Crystal record: Co2Ni (C2/m)

The starting structure is a calculated one from the Alexandria database (agm003295016).

The geometry is from r2SCAN (VASP, 450 eV cutoff) under symmetry constraints. Single-point runs followed with optPBE-vdW (VASP). Values from PBEsol (VASP) and the machine-learned potential SevenNet-0 follow a separate relaxation.

Computing times, on virtual CPUs of a shared Intel Xeon server
Method | k-points | One run
r2SCAN (VASP) | 12×12×9 | not given
PBEsol (VASP) | 12×12×9 | not given
optPBE-vdW (VASP) | 12×12×9 | not given
SevenNet-0 | n/a | under 1 s on 1 CPU
PBEsol+DMFT (w2dynamics) | 10×10×8 | 15 min on 16 CPUs
One run is the wall time to compute the 6-atom cell from scratch, at fixed geometry with those k-points, plus any analysis of its bands, orbitals and charges, which differs between methods. DMFT's k-points and times are for primitive cells, which can have fewer atoms, and one run covers its bands and all the iterations of its loop.

r2SCAN tends to overstate a metal's moments. optPBE-vdW is a nonlocal van der Waals functional whose exchange was fitted to molecular dimers. The density of states is a broadened average over interpolated bands, and can be 20% or more from the value at the Fermi level itself. The spins were started parallel, and another order may lie lower.

The crystal is monoclinic (C2/m). Its primitive cell in POSCAR format:
Co2Ni
1.0
3.918 -1.7609 -0.0307
3.918 1.7609 -0.0307
-1.6223 0 4.6446
Co Ni
4 2
Direct
0 0 0
0 0 0.5
0.3334 0.3334 0.1661
0.6666 0.6666 0.8339
0.3317 0.3317 0.6651
0.6683 0.6683 0.3349

Property | Method and value
Formation energy (eV/atom) | r2SCAN gives −0.018, PBEsol gives 0.004, SevenNet-0 gives 0.021
Spin moment per atom (μB) | r2SCAN gives 1.45, PBEsol gives 1.29, optPBE-vdW gives 1.29
Volume per atom (Å³) | r2SCAN gives 10.65, PBEsol gives 10.36, SevenNet-0 gives 10.85
Bulk modulus (GPa) | SevenNet-0 gives 158
Density of states at E_F (states/eV per atom) | r2SCAN gives 0.89, PBEsol gives 1.09, optPBE-vdW gives 1.10

It has no band gap in r2SCAN, and the states at the Fermi level are mainly Co d and Ni d. Dynamical mean-field theory (PBEsol+DMFT in w2dynamics; U = 7.3 eV and J = 0.88 eV on Co d; U = 8.5 eV and J = 0.93 eV on Ni d) describes the paramagnet at 600 K. Such results depend on U and J. The paramagnet is a metal whose quasiparticles are damped, so its mass enhancement is rough. It has a mass enhancement of 2.6 and unscreened d moments of up to 1.0 μB.

A sample of this composition has been made, with a cell that fits Fm-3m (Nesterov et al., 2022).

At 0 K, SevenNet-0 finds no imaginary vibration in a supercell of 48 atoms.